Relaxed structures: Sc5RhPd4

Biaxial strain was applied to Sc5RhPd4 in the (100) plane. Positive strain is tensile. The atoms and the rest of the lattice relaxed, so that the only stress is the imposed one.

Sc5RhPd4 (P4/mmm), relaxed in r2SCAN (VASP):
{"group": "P4/mmm", "cell": {"a": 3.281, "c": 16.419}, "sites": [["Pd", "2h", 0.5, 0.5, 0.1019], ["Pd", "2h", 0.5, 0.5, 0.3029], ["Rh", "1d", 0.5, 0.5, 0.5], ["Sc", "1a", 0, 0, 0], ["Sc", "2g", 0, 0, 0.2022], ["Sc", "2g", 0, 0, 0.4034]]}

Sc5RhPd4 (P4/mmm), relaxed in PBEsol (VASP):
{"group": "P4/mmm", "cell": {"a": 3.25, "c": 16.272}, "sites": [["Pd", "2h", 0.5, 0.5, 0.1019], ["Pd", "2h", 0.5, 0.5, 0.3029], ["Rh", "1d", 0.5, 0.5, 0.5], ["Sc", "1a", 0, 0, 0], ["Sc", "2g", 0, 0, 0.2023], ["Sc", "2g", 0, 0, 0.4035]]}

Sc5RhPd4 (P4/mmm), -2% biaxial strain in the (100) plane, relaxed in r2SCAN (VASP):
{"group": "Pmmm", "cell": {"a": 3.215, "b": 3.36, "c": 16.092}, "sites": [["Pd", "2t", 0.5, 0.5, 0.1013], ["Pd", "2t", 0.5, 0.5, 0.3022], ["Rh", "1h", 0.5, 0.5, 0.5], ["Sc", "1a", 0, 0, 0], ["Sc", "2q", 0, 0, 0.2017], ["Sc", "2q", 0, 0, 0.4036]]}

Sc5RhPd4 (P4/mmm), -2% biaxial strain in the (100) plane, relaxed in PBEsol (VASP):
{"group": "Pmmm", "cell": {"a": 3.185, "b": 3.334, "c": 15.947}, "sites": [["Pd", "2t", 0.5, 0.5, 0.1012], ["Pd", "2t", 0.5, 0.5, 0.3021], ["Rh", "1h", 0.5, 0.5, 0.5], ["Sc", "1a", 0, 0, 0], ["Sc", "2q", 0, 0, 0.2016], ["Sc", "2q", 0, 0, 0.4036]]}

Sc5RhPd4 (P4/mmm), -1% biaxial strain in the (100) plane, relaxed in r2SCAN (VASP):
{"group": "Pmmm", "cell": {"a": 3.248, "b": 3.314, "c": 16.257}, "sites": [["Pd", "2t", 0.5, 0.5, 0.1018], ["Pd", "2t", 0.5, 0.5, 0.3027], ["Rh", "1h", 0.5, 0.5, 0.5], ["Sc", "1a", 0, 0, 0], ["Sc", "2q", 0, 0, 0.2021], ["Sc", "2q", 0, 0, 0.4035]]}

Sc5RhPd4 (P4/mmm), -1% biaxial strain in the (100) plane, relaxed in PBEsol (VASP):
{"group": "Pmmm", "cell": {"a": 3.217, "b": 3.286, "c": 16.109}, "sites": [["Pd", "2t", 0.5, 0.5, 0.1017], ["Pd", "2t", 0.5, 0.5, 0.3027], ["Rh", "1h", 0.5, 0.5, 0.5], ["Sc", "1a", 0, 0, 0], ["Sc", "2q", 0, 0, 0.2022], ["Sc", "2q", 0, 0, 0.4036]]}

Sc5RhPd4 (P4/mmm), +1% biaxial strain in the (100) plane, relaxed in r2SCAN (VASP):
{"group": "Pmmm", "cell": {"a": 3.25, "b": 3.313, "c": 16.585}, "sites": [["Pd", "2t", 0.5, 0.5, 0.102], ["Pd", "2t", 0.5, 0.5, 0.3031], ["Rh", "1h", 0.5, 0.5, 0.5], ["Sc", "1a", 0, 0, 0], ["Sc", "2q", 0, 0, 0.2023], ["Sc", "2q", 0, 0, 0.4037]]}

Sc5RhPd4 (P4/mmm), +1% biaxial strain in the (100) plane, relaxed in PBEsol (VASP):
{"group": "Pmmm", "cell": {"a": 3.217, "b": 3.282, "c": 16.435}, "sites": [["Pd", "2t", 0.5, 0.5, 0.1019], ["Pd", "2t", 0.5, 0.5, 0.3031], ["Rh", "1h", 0.5, 0.5, 0.5], ["Sc", "1a", 0, 0, 0], ["Sc", "2q", 0, 0, 0.2024], ["Sc", "2q", 0, 0, 0.4037]]}

Sc5RhPd4 (P4/mmm), +2% biaxial strain in the (100) plane, relaxed in r2SCAN (VASP):
{"group": "Pmmm", "cell": {"a": 3.22, "b": 3.346, "c": 16.749}, "sites": [["Pd", "2t", 0.5, 0.5, 0.102], ["Pd", "2t", 0.5, 0.5, 0.3032], ["Rh", "1h", 0.5, 0.5, 0.5], ["Sc", "1a", 0, 0, 0], ["Sc", "2q", 0, 0, 0.2025], ["Sc", "2q", 0, 0, 0.4041]]}

Sc5RhPd4 (P4/mmm), +2% biaxial strain in the (100) plane, relaxed in PBEsol (VASP):
{"group": "Pmmm", "cell": {"a": 3.187, "b": 3.315, "c": 16.597}, "sites": [["Pd", "2t", 0.5, 0.5, 0.1019], ["Pd", "2t", 0.5, 0.5, 0.3031], ["Rh", "1h", 0.5, 0.5, 0.5], ["Sc", "1a", 0, 0, 0], ["Sc", "2q", 0, 0, 0.2025], ["Sc", "2q", 0, 0, 0.4042]]}

Sc5RhPd4 (P4/mmm), +2% biaxial strain in the (100) plane, other dimensions held, relaxed in r2SCAN (VASP):
{"group": "Pmmm", "cell": {"a": 3.28, "b": 3.346, "c": 16.749}, "sites": [["Pd", "2t", 0.5, 0.5, 0.1021], ["Pd", "2t", 0.5, 0.5, 0.3031], ["Rh", "1h", 0.5, 0.5, 0.5], ["Sc", "1a", 0, 0, 0], ["Sc", "2q", 0, 0, 0.2025], ["Sc", "2q", 0, 0, 0.404]]}

Sc5RhPd4 (P4/mmm), +2% biaxial strain in the (100) plane, other dimensions held, relaxed in PBEsol (VASP):
{"group": "Pmmm", "cell": {"a": 3.25, "b": 3.315, "c": 16.597}, "sites": [["Pd", "2t", 0.5, 0.5, 0.102], ["Pd", "2t", 0.5, 0.5, 0.3031], ["Rh", "1h", 0.5, 0.5, 0.5], ["Sc", "1a", 0, 0, 0], ["Sc", "2q", 0, 0, 0.2025], ["Sc", "2q", 0, 0, 0.404]]}
